Cubic Nb6NiPt from first principles

Nb6NiPt was derived from Ta3Pt (Pm-3n) by replacing 50% of the Pt by Ni in an ordered pattern, then replacing Ta by Nb.

We optimised the atoms and lattice with plane-wave r2SCAN in our DFT code, keeping the symmetry. For comparison we relaxed it with the hybrid HSE06 (our DFT code) and PBEsol (our DFT code).

Computing times, on virtual CPUs of a shared AMD EPYC server
Method | k-points | One run
r2SCAN (our DFT code) | 8×8×8 | 41 s on 1 CPU
PBEsol (our DFT code) | 8×8×8 | 23 s on 1 CPU
LAK (VASP) | 8×8×8 | not given
MS1 (VASP) | 8×8×8 | not given
HSE06 (our DFT code) | 7×7×7 | 23 s on 8 CPUs
RPA@r2SCAN (VASP) | n/a | not given
One run is the wall time to compute the 8-atom cell from scratch, at fixed geometry with those k-points, plus any analysis of its bands, orbitals and charges, which differs between methods. The RPA's time for a cell covers about twenty starts of its program, on the primitive cell and several k-meshes, which count as one run.

The properties listed below are for a state with no moment on Ni. HSE06 tends to make a metal's bands too wide and its moments too large, so a GGA is often nearer to measurement. The density of states is a broadened average over interpolated bands, and can be 20% or more from the value at the Fermi level itself.

Formation energy (eV/atom): r2SCAN gives −0.267, HSE06 gives −0.269, PBEsol gives −0.250
Volume per atom (Å³): r2SCAN gives 16.83, HSE06 gives 16.65, PBEsol gives 16.45
Bulk modulus (GPa): HSE06 gives 212, PBEsol gives 210
Density of states at E_F (states/eV per atom): r2SCAN gives 1.10, HSE06 gives 0.77, PBEsol gives 1.15
Shear modulus (GPa): HSE06 gives 97, PBEsol gives 87
Debye temperature from elasticity (K): HSE06 gives 404, PBEsol gives 383

It has no band gap in r2SCAN, and the states at the Fermi level are mainly Nb d. It has none in HSE06 either.

At 0 K, r2SCAN finds no imaginary vibration at the zone centre. The RPA's numerical error is about 5 meV per atom in a crystal with a clear gap and 15 in one without, or at times three times that, so it doesn't resolve smaller differences. Its formation energies count from magnetic elements whose own energies can be 0.1 to 0.2 eV per atom off. In RPA@r2SCAN (VASP), at the r2SCAN geometry, this crystal's formation energy from the elements is −0.246 eV/atom.

The crystal is cubic (Pm-3). Its primitive cell in POSCAR format:
Nb6NiPt
1.0
5.1249 0 0
0 5.1249 0
0 0 5.1249
Nb Ni Pt
6 1 1
Direct
0.2482 0 0.5
0.7518 0 0.5
0.5 0.7518 0
0.5 0.2482 0
0 0.5 0.7518
0 0.5 0.2482
0 0 0
0.5 0.5 0.5